Monoclinic NiAg4Cu3 from first principles

NiAg4Cu3 was derived from Pt5Cu3 (R-3m) by replacing 80% of the Pt by Ag in an ordered pattern, then replacing Pt by Ni.

Method
The geometry is from r2SCAN (VASP, 500 eV cutoff) under symmetry constraints. Values from PBEsol (Quantum ESPRESSO) and the machine-learned potential SevenNet-0 follow a separate relaxation.

Computing times, on virtual CPUs of a shared Intel Xeon server
Method | k-points | One run
r2SCAN (VASP) | 9×9×9 | not given
PBEsol (Quantum ESPRESSO) | 9×9×9 | 3.8 min on 16 CPUs
SevenNet-0 | n/a | under 1 s on 1 CPU
One run is the wall time to compute the 8-atom cell from scratch, at fixed geometry with those k-points, plus any analysis of its bands, orbitals and charges, which differs between methods.

The properties listed below are for a state with no moment on Ni. The density of states is a broadened average over interpolated bands, and can be 20% or more from the value at the Fermi level itself.

Properties
Property | r2SCAN | PBEsol | SevenNet-0
Formation energy (eV/atom) | 0.177 | 0.155 | 0.155
Volume per atom (Å³) | 14.34 | 13.95 | 15.01
Bulk modulus (GPa) | n/a | n/a | 106
Density of states at E_F (states/eV per atom) | 0.30 | 0.33 | n/a

It has no band gap in r2SCAN.

Stability
At 0 K, SevenNet-0 finds no imaginary vibration in a supercell of 64 atoms. In r2SCAN it is unstable against its elements.

Structure
The crystal is monoclinic, C2/m (No. 12), with a = 9.444 Å, b = 5.468 Å, c = 5.403 Å, β = 124.7°. Its sites are Cu 4f (1/4, 1/4, 1/2), 2b (0, 1/2, 0); Ag 2a (0, 0, 0), 2d (0, 1/2, 1/2), 4e (1/4, 1/4, 0); Ni 2c (0, 0, 1/2).